Computed properties of FeZnB8 (C2/m)

FeZnB8 was built from MnCuB8 (C2/m; itself made from MnB4 by substitution) by replacing Mn by Fe, then replacing Cu by Zn.

How was it computed?
The geometry is from PBEsol (VASP, 520 eV cutoff) under symmetry constraints. Values from the machine-learned potential PET-OMat-S follow a separate relaxation.

Computing times, on virtual CPUs of a shared server
Method | k-points | One run
PBEsol (VASP) | 11×11×4 | 5.4 min on 1 CPU
PET-OMat-S | n/a | under 1 s on 1 CPU
One run is the wall time to compute the 10-atom cell from scratch, at fixed geometry with those k-points, plus any analysis of its bands, orbitals and charges, which differs between methods.

A machine-learned potential finds that this structure, once disturbed, distorts and gains at least 68 meV per atom. The density of states is a broadened average over interpolated bands, and can be 20% or more from the value at the Fermi level itself. The properties listed below are for a state with no moment on Fe.

What does the calculation predict?
Property | Method and value
Formation energy (eV/atom) | PBEsol gives 0.242, PET-OMat-S gives 0.261
Volume per atom (Å³) | PBEsol gives 7.88, PET-OMat-S gives 8.16
Bulk modulus (GPa) | PET-OMat-S gives 183
Density of states at E_F (states/eV per atom) | PBEsol gives 0.26

It has no band gap in PBEsol, and the states at the Fermi level are mainly B p and Fe d.

What is known of its stability?
At 0 K, PET-OMat-S finds it unstable, with imaginary vibration in a supercell of 40 atoms (down to 217i cm⁻¹). In PBEsol it is unstable against its elements.

Where are the atoms?
The crystal is monoclinic (C2/m). Its primitive cell in extended XYZ format, in Å:
10
Lattice="3.5273 -1.5144 0.0856 3.5273 1.5144 0.0856 -0.8552 0 7.3521" pbc="T T T"
B -0.023 0 5.475
B 1.18 0 6.957
B 2.476 0 5.886
B 1.127 0 4.184
B 3.723 0 1.638
B 5.073 0 3.339
B 6.223 0 2.048
B 5.02 0 0.566
Fe 0 0 0
Zn 3.1 0 3.762